Relaxed structures: Fe2Co2N

Biaxial strain was applied to Fe2Co2N in the (001) plane. Positive strain is tensile. The atoms and the rest of the lattice relaxed, so that the only stress is the imposed one.

Fe2Co2N (P4/mmm), -1.6% biaxial strain in the (001) plane, spin-polarized, relaxed in PBE (Quantum ESPRESSO):
{"group": "P4/mmm", "cell": {"a": 3.726, "c": 3.723}, "sites": [["Co", "1a", 0, 0, 0], ["Co", "1c", 0.5, 0.5, 0], ["Fe", "2e", 0, 0.5, 0.5], ["N", "1d", 0.5, 0.5, 0.5]]}

Fe2Co2N (P4/mmm), -0.8% biaxial strain in the (001) plane, spin-polarized, relaxed in PBE (Quantum ESPRESSO):
{"group": "P4/mmm", "cell": {"a": 3.756, "c": 3.703}, "sites": [["Co", "1a", 0, 0, 0], ["Co", "1c", 0.5, 0.5, 0], ["Fe", "2e", 0, 0.5, 0.5], ["N", "1d", 0.5, 0.5, 0.5]]}

Fe2Co2N (P4/mmm), +0.8% biaxial strain in the (001) plane, spin-polarized, relaxed in PBE (Quantum ESPRESSO):
{"group": "P4/mmm", "cell": {"a": 3.817, "c": 3.666}, "sites": [["Co", "1a", 0, 0, 0], ["Co", "1c", 0.5, 0.5, 0], ["Fe", "2e", 0, 0.5, 0.5], ["N", "1d", 0.5, 0.5, 0.5]]}

Fe2Co2N (P4/mmm), +1.6% biaxial strain in the (001) plane, spin-polarized, relaxed in PBE (Quantum ESPRESSO):
{"group": "P4/mmm", "cell": {"a": 3.847, "c": 3.648}, "sites": [["Co", "1a", 0, 0, 0], ["Co", "1c", 0.5, 0.5, 0], ["Fe", "2e", 0, 0.5, 0.5], ["N", "1d", 0.5, 0.5, 0.5]]}

Fe2Co2N (P4/mmm), +1.6% biaxial strain in the (001) plane, other dimensions held, spin-polarized, relaxed in PBE (Quantum ESPRESSO):
{"group": "P4/mmm", "cell": {"a": 3.847, "c": 3.684}, "sites": [["Co", "1a", 0, 0, 0], ["Co", "1c", 0.5, 0.5, 0], ["Fe", "2e", 0, 0.5, 0.5], ["N", "1d", 0.5, 0.5, 0.5]]}
